Crystal record: Pb4C3Ge (I-42m)

This crystal was modelled from Si4C3Ge (I-42m; itself made from SiC by substitution) by replacing Si by Pb.

How was it computed?
Structure relaxed by r2SCAN in the program VASP. Relaxed separately: PBEsol (Quantum ESPRESSO) and the machine-learned potential PET-MAD-S 1.6.

Computing times, on virtual CPUs of a shared Intel Xeon server
Method | k-points | One run
r2SCAN (VASP) | 9×9×9 | not given
r2SCAN (GPAW) | 9×9×9 | 5 min on 8 CPUs
PBEsol (Quantum ESPRESSO) | 9×9×9 | not given
TPSS (VASP) | 9×9×9 | not given
HSE06 (VASP) | 8×8×8 | not given
PET-MAD-S 1.6 | n/a | under 1 s on 1 CPU
One run is the wall time to compute the 8-atom cell from scratch, at fixed geometry with those k-points, plus any analysis of its bands, orbitals and charges, which differs between methods. HSE06 (VASP) takes its exact exchange from every second k-point along each axis.

The formation energy's elemental references include diamond-cubic C. The density of states is a broadened average over interpolated bands, and can be 20% or more from the value at the Fermi level itself.

Where are the atoms?
The crystal is tetragonal (I-42m). Its primitive cell in POSCAR format:
Pb4C3Ge
1.0
-2.798 2.798 5.5182
2.798 -2.798 5.5182
2.798 2.798 -5.5182
C Pb Ge
3 4 1
Direct
0 0 0
0.75 0.25 0.5
0.25 0.75 0.5
0.9085 0.3589 0
0.6411 0.6411 0.5496
0.3589 0.9085 0
0.0915 0.0915 0.4504
0.5 0.5 0

What is known of its stability?
At 0 K, PBEsol finds no imaginary vibration at the zone centre. In r2SCAN it is unstable against its elements.

What does the calculation predict?
Property | Method and value
Formation energy (eV/atom) | r2SCAN gives 1.182, PBEsol gives 1.265, PET-MAD-S 1.6 gives 1.218
Volume per atom (Å³) | r2SCAN gives 21.60, PBEsol gives 21.18, PET-MAD-S 1.6 gives 21.76
Bulk modulus (GPa) | PBEsol gives 74, PET-MAD-S 1.6 gives 69
Density of states at E_F (states/eV per atom) | r2SCAN gives 0.07, PBEsol gives 0.09
Shear modulus (GPa) | PBEsol gives 40, PET-MAD-S 1.6 gives 36
Debye temperature from elasticity (K) | PBEsol gives 250, PET-MAD-S 1.6 gives 239

It has no band gap in r2SCAN. It has none in HSE06 either.